TiAuZn2 (P4/mmm)

TiAuZn2 was modelled from TiAuAl2 (P4/mmm) by replacing Al by Zn.

The geometry is from r2SCAN (our DFT code, 500 eV cutoff) under symmetry constraints. Single-point runs followed with RPA@r2SCAN (VASP). Values from the hybrid HSE06 (our DFT code) and PBEsol (our DFT code) follow a separate relaxation.

Computing times, on virtual CPUs of a shared AMD EPYC server
Method | k-points | One run
r2SCAN (our DFT code) | 9×9×9 | 23 s on 1 CPU
r2SCAN (GPAW) | 9×9×9 | not given
PBEsol (our DFT code) | 9×9×9 | 20 s on 1 CPU
r2SCAN+rVV10 (VASP) | 9×9×9 | not given
MS-PBEl (VASP) | 9×9×9 | not given
HSE06 (our DFT code) | 7×7×7 | 38 s on 2 CPUs
RPA@r2SCAN (VASP) | n/a | not given
One run is the wall time to compute the 4-atom cell from scratch, at fixed geometry with those k-points, plus any analysis of its bands, orbitals and charges, which differs between methods. The RPA's time for a cell covers about twenty starts of its program, on the primitive cell and several k-meshes, which count as one run.

The RPA's numerical error is about 5 meV per atom in a crystal with a clear gap and 15 in one without, or at times three times that, so it doesn't resolve smaller differences. The Fermi velocity is from interpolated bands, which at times puts it 10 to 20% too low. HSE06 tends to make a metal's bands too wide and its moments too large, so a GGA is often nearer to measurement. The density of states is a broadened average over interpolated bands, and can be 20% or more from the value at the Fermi level itself.

Property | r2SCAN | HSE06 | PBEsol | RPA@r2SCAN
Formation energy (eV/atom) | −0.251 | −0.198 | −0.251 | −0.228
Volume per atom (Å³) | 15.54 | 15.82 | 15.24 | n/a
Bulk modulus (GPa) | n/a | 119 | 131 | n/a
Density of states at E_F (states/eV per atom) | 0.87 | 0.63 | 0.92 | n/a
Shear modulus (GPa) | n/a | 43 | 42 | n/a
Highest phonon at Γ (cm⁻¹) | 261 | 266 | 261 | n/a
Mean Fermi velocity (10⁵ m/s) | 3.8 | 5.0 | 3.6 | n/a

It has no band gap in r2SCAN, and the states at the Fermi level are mainly Ti d. It has none in HSE06 either.

At 0 K, r2SCAN finds no imaginary vibration at the zone centre.

Tetragonal, P4/mmm (No. 123), with a = 3.918 Å, c = 4.047 Å
Zn 2e (0, 1/2, 1/2)
Ti 1a (0, 0, 0)
Au 1c (1/2, 1/2, 0)